Computed properties of BePb2S3 (Immm)

BePb2S3 was modelled from MgPb2S3 (Immm; itself made from PbS by substitution) by replacing Mg by Be.

We optimised the atoms and lattice with plane-wave r2SCAN in our DFT code, keeping the symmetry. For comparison we relaxed it with PBEsol (our DFT code) and the machine-learned potential PET-OMat-S.

Computing times, on virtual CPUs of a shared AMD EPYC server
Method | k-points | One run
r2SCAN (our DFT code) | 10×10×10 | 93 s on 1 CPU
r2SCAN (GPAW) | 10×10×10 | not given
PBEsol (our DFT code) | 10×10×10 | 34 s on 1 CPU
HSE06 (our DFT code) | 10×10×10 | 50 s on 12 CPUs
PET-OMat-S | n/a | under 1 s on 1 CPU
One run is the wall time to compute the 6-atom cell from scratch, at fixed geometry with those k-points, plus any analysis of its bands, orbitals and charges, which differs between methods.

A machine-learned potential finds that this structure, once disturbed, distorts and gains at least 215 meV per atom. The formation energy's elemental references include the S8 molecule. The density of states is a broadened average over interpolated bands, and can be 20% or more from the value at the Fermi level itself.

The crystal is orthorhombic (Immm). Its primitive cell in fractional coordinates:
a, b, c = 3.647, 5.797, 7.081 Å; α, β, γ = 114.16°, 104.92°, 90°
Be 0 0 0
S 0.6209 0.1209 0.2418
S 0 0.5 0
S 0.3791 0.8791 0.7582
Pb 0.3333 0.3333 0.6667
Pb 0.6667 0.6667 0.3333

Formation energy (eV/atom): r2SCAN gives −0.510, PBEsol gives −0.427, PET-OMat-S gives −0.382
Volume per atom (Å³): r2SCAN gives 21.84, PBEsol gives 20.87, PET-OMat-S gives 21.98
Density of states at E_F (states/eV per atom): r2SCAN gives 0.08, PBEsol gives 0.13
Highest phonon at Γ (cm⁻¹): PBEsol gives 332, PET-OMat-S gives 292

It has no band gap in r2SCAN, and the states at the Fermi level are mainly S p and Pb p. It has none in HSE06 either.

At 0 K, PBEsol finds it unstable against strain.